Computed properties of VCrB4 (Pmma)

This crystal was derived from VB2 (P6/mmm) by making a 2 + 2 superlattice of V and W (10-10) planes, then replacing W by Cr.

Our DFT code relaxed the cell in r2SCAN, with our DFT code's soft PAW datasets, plane waves to 500 eV, Gaussian smearing of 0.1 eV. A copy was also relaxed with the hybrid HSE12s (our DFT code) and PBEsol (our DFT code).

Computing times, on virtual CPUs of a shared AMD EPYC server
Method | k-points | One run
r2SCAN (our DFT code) | 11×11×3 | 2 min on 1 CPU
PBEsol (our DFT code) | 11×11×3 | 75 s on 1 CPU
r2SCAN+rVV10 (our DFT code) | 11×11×3 | 57 s on 1 CPU
HSE12s (our DFT code) | 10×10×3 | 2.8 min on 6 CPUs
RPA@PBEsol (VASP) | n/a | not given
PBEsol+DMFT (w2dynamics) | 12×12×4 | not given
One run is the wall time to compute the 12-atom cell from scratch, at fixed geometry with those k-points, plus any analysis of its bands, orbitals and charges, which differs between methods. The RPA's time for a cell covers about twenty starts of its program, on the primitive cell and several k-meshes, which count as one run. DMFT's k-points and times are for primitive cells, which can have fewer atoms, and one run covers its bands and all the iterations of its loop.

r2SCAN tends to overstate a metal's moments. HSE12s tends to make a metal's bands too wide and its moments too large, so a GGA is often nearer to measurement. HSE12s is a refit of the screened hybrid HSE06, with more exact exchange of half the range. Bulk VCrB4 was computed with parallel spins. At its relaxed geometry under PBEsol, the lower of two antiparallel starts ends within 15 meV per magnetic atom, so the true order is left open. That test may not hold for r2SCAN, which finds much larger moments.

data_VCrB4
_symmetry_space_group_name_H-M 'Pmma'
_symmetry_Int_Tables_number 51
_cell_length_a 2.986
_cell_length_b 3.039
_cell_length_c 10.321
_cell_angle_alpha 90
_cell_angle_beta 90
_cell_angle_gamma 90
loop_
_atom_site_label
_atom_site_fract_x
_atom_site_fract_y
_atom_site_fract_z
B1 0.75 0.5 0.0413
B2 0.25 0.5 0.458
B3 0.75 0.5 0.2075
B4 0.25 0.5 0.291
Cr1 0.25 0 0.1285
V1 0.25 0 0.623

At 0 K, PBEsol finds no imaginary vibration at the zone centre. The RPA's numerical error is about 5 meV per atom in a crystal with a clear gap and 15 in one without (40 in a magnetic metal), or at times three times that, so it doesn't resolve smaller differences. Its formation energies count from magnetic elements whose own energies can be 0.1 to 0.2 eV per atom off. In RPA@PBEsol (VASP), at the r2SCAN geometry and so with some strain energy, this crystal's formation energy from the elements is −0.514 eV/atom.

Property | Method and value
Formation energy (eV/atom) | r2SCAN gives −0.560, PBEsol gives −0.587
Spin moment per atom (μB) | r2SCAN gives 0.37, HSE12s gives 0.47, PBEsol gives 0.16
Volume per atom (Å³) | r2SCAN gives 7.80, PBEsol gives 7.56
Bulk modulus (GPa) | r2SCAN gives 259, PBEsol gives 280

It has no band gap in r2SCAN, and the states at the Fermi level are mainly V d and Cr d. It has none in HSE12s either. Local-orbital PBEsol in the program CP2K has no result, as it didn't converge within the allowed steps. Dynamical mean-field theory (PBEsol+DMFT in w2dynamics; U = 4.5 eV and J = 0.7 eV on Cr d; U = 4.9 eV and J = 0.64 eV on V d) describes the paramagnet at 600 K. Such results depend on U and J. The paramagnet is a metal whose quasiparticles are damped, so its mass enhancement is rough. It has a mass enhancement of 2.3 and unscreened d moments of up to 1.1 μB.

A sample of this composition has been made, with a cell that fits P6/mmm (Moskowitz et al., 1954).